Relaxed structures: Ga2NP

A uniaxial stress strained Ga2NP along [1-100]. Positive strain is tensile. Indices refer to the conventional cell of the ordered crystal (R3m). On the cubic axes of the simpler crystal in which N and P aren't told apart, [1-100] is of the type <211>. The atoms and the rest of the lattice relaxed, so that the only stress is the imposed one.

Ga2NP (R3m), -2% uniaxial strain along [1-100], relaxed in PBEsol:
{"group": "Cm", "cell": {"a": 5.958, "b": 3.538, "c": 6.154, "beta": 108.18}, "sites": [["Ga", "2a", 0.0114, 0.5, 0.5322], ["Ga", "2a", 0.4846, 0.5, 0.9603], ["N", "2a", 0.3759, 0.5, 0.6266], ["P", "2a", 0.3781, 0, 0.1309]]}

Ga2NP (R3m), -2% uniaxial strain along [1-100], relaxed in r2SCAN:
{"group": "Cm", "cell": {"a": 5.977, "b": 3.547, "c": 6.149, "beta": 108.3}, "sites": [["Ga", "2a", 0.0112, 0.5, 0.5313], ["Ga", "2a", 0.4853, 0.5, 0.9617], ["N", "2a", 0.3759, 0.5, 0.6273], ["P", "2a", 0.3776, 0, 0.1298]]}

Ga2NP (R3m), -1% uniaxial strain along [1-100], relaxed in PBEsol:
{"group": "Cm", "cell": {"a": 6.019, "b": 3.524, "c": 6.162, "beta": 108.69}, "sites": [["Ga", "2a", 0.0111, 0.5, 0.5322], ["Ga", "2a", 0.4859, 0.5, 0.9609], ["N", "2a", 0.3756, 0.5, 0.6265], ["P", "2a", 0.3774, 0, 0.1304]]}

Ga2NP (R3m), -1% uniaxial strain along [1-100], relaxed in r2SCAN:
{"group": "Cm", "cell": {"a": 6.038, "b": 3.534, "c": 6.158, "beta": 108.79}, "sites": [["Ga", "2a", 0.0109, 0.5, 0.5313], ["Ga", "2a", 0.4864, 0.5, 0.9622], ["N", "2a", 0.3757, 0.5, 0.6272], ["P", "2a", 0.377, 0, 0.1293]]}

Ga2NP (R3m), +1% uniaxial strain along [1-100], relaxed in PBEsol:
{"group": "Cm", "cell": {"a": 6.14, "b": 3.496, "c": 6.18, "beta": 109.63}, "sites": [["Ga", "2a", 0.0117, 0, 0.0383], ["Ga", "2a", 0.4897, 0, 0.4676], ["N", "2a", 0.1245, 0, 0.3737], ["P", "2a", 0.124, 0.5, 0.8705]]}

Ga2NP (R3m), +1% uniaxial strain along [1-100], relaxed in r2SCAN:
{"group": "Cm", "cell": {"a": 6.16, "b": 3.508, "c": 6.174, "beta": 109.69}, "sites": [["Ga", "2a", 0.0113, 0, 0.037], ["Ga", "2a", 0.4901, 0, 0.4685], ["N", "2a", 0.1241, 0, 0.3729], ["P", "2a", 0.1244, 0.5, 0.8716]]}

Ga2NP (R3m), +2% uniaxial strain along [1-100], relaxed in PBEsol:
{"group": "Cm", "cell": {"a": 6.201, "b": 3.483, "c": 6.187, "beta": 110.06}, "sites": [["Ga", "2a", 0.0106, 0, 0.0378], ["Ga", "2a", 0.4904, 0, 0.4675], ["N", "2a", 0.1244, 0, 0.3737], ["P", "2a", 0.1247, 0.5, 0.871]]}

Ga2NP (R3m), +2% uniaxial strain along [1-100], relaxed in r2SCAN:
{"group": "Cm", "cell": {"a": 6.221, "b": 3.496, "c": 6.182, "beta": 110.09}, "sites": [["Ga", "2a", 0.0103, 0, 0.0366], ["Ga", "2a", 0.491, 0, 0.4683], ["N", "2a", 0.1238, 0, 0.373], ["P", "2a", 0.125, 0.5, 0.8721]]}

Ga2NP (R3m), +2% uniaxial strain along [1-100], other dimensions held, relaxed in PBEsol:
{"group": "Cm", "cell": {"a": 6.201, "b": 3.51, "c": 6.185, "beta": 109.53}, "sites": [["Ga", "2a", 0.0111, 0, 0.0377], ["Ga", "2a", 0.4897, 0, 0.4676], ["N", "2a", 0.1238, 0, 0.3733], ["P", "2a", 0.1254, 0.5, 0.8714]]}

Ga2NP (R3m), +2% uniaxial strain along [1-100], other dimensions held, relaxed in r2SCAN:
{"group": "Cm", "cell": {"a": 6.22, "b": 3.521, "c": 6.18, "beta": 109.6}, "sites": [["Ga", "2a", 0.0107, 0, 0.0365], ["Ga", "2a", 0.4904, 0, 0.4685], ["N", "2a", 0.1233, 0, 0.3726], ["P", "2a", 0.1255, 0.5, 0.8725]]}
